Tetragonal NaCd2GaSe4 from first principles

This crystal was derived from NaCd2GaS4 (I-42m) by replacing S by Se.

Structure relaxed by r2SCAN in a DFT program. Also run on that structure: the hybrid HSE06. Relaxed separately: PBEsol and the machine-learned potential PET-MAD-S 1.6.

Computing times, on virtual CPUs of a shared AMD EPYC server
Method | k-points | One run
r2SCAN | 6×6×6 | 80 s on 1 CPU
PBEsol | 6×6×6 | 47 s on 1 CPU
r2SCAN+D3(BJ) | 6×6×6 | 48 s on 1 CPU
HSE06 | 3×3×3 | 79 s on 1 CPU
DD-r2SCANH | 3×3×3 | 58 s on 2 CPUs
PET-MAD-S 1.6 | n/a | under 1 s on 1 CPU
One run is the wall time to compute the 8-atom cell from scratch, at fixed geometry with those k-points, plus any analysis of its bands, orbitals and charges, which differs between methods. One run of DD-r2SCANH leaves out the run for its permittivity.

{"space_group": "I-42m (No. 121)", "abc_angstrom": [6.344, 6.344, 11.051], "angles": [90, 90, 90], "sites": [["Na", "2a", 0, 0, 0], ["Se", "8i", 0.2771, 0.2771, 0.1212], ["Ga", "2b", 0, 0, 0.5], ["Cd", "4d", 0, 0.5, 0.25]]}

Na has 4 Se at 2.82 Å; Cd has 4 Se at 2.67 Å; Ga has 4 Se at 2.41 Å.

At 0 K, r2SCAN finds no imaginary vibration at the zone centre.

Band gap (eV): r2SCAN gives 1.56, HSE06 gives 2.01, PBEsol gives 1.01
Formation energy (eV/atom): r2SCAN gives −0.878, PBEsol gives −0.684, PET-MAD-S 1.6 gives −0.884
Volume per atom (Å³): r2SCAN gives 27.80, PBEsol gives 27.32, PET-MAD-S 1.6 gives 27.82
Mean static permittivity: r2SCAN gives 9.1
Bulk modulus (GPa): PBEsol gives 42, PET-MAD-S 1.6 gives 41
Harmonic-mean electron mass (m_e): r2SCAN gives 0.151, PBEsol gives 0.116
Harmonic-mean hole mass (m_e): r2SCAN gives 0.38, PBEsol gives 0.29
Mean electronic permittivity: r2SCAN gives 5.68
Shear modulus (GPa): PBEsol gives 12, PET-MAD-S 1.6 gives 12

In r2SCAN the gap is direct; the valence edge is mainly Se p; the conduction edge is mainly Cd s and Se s.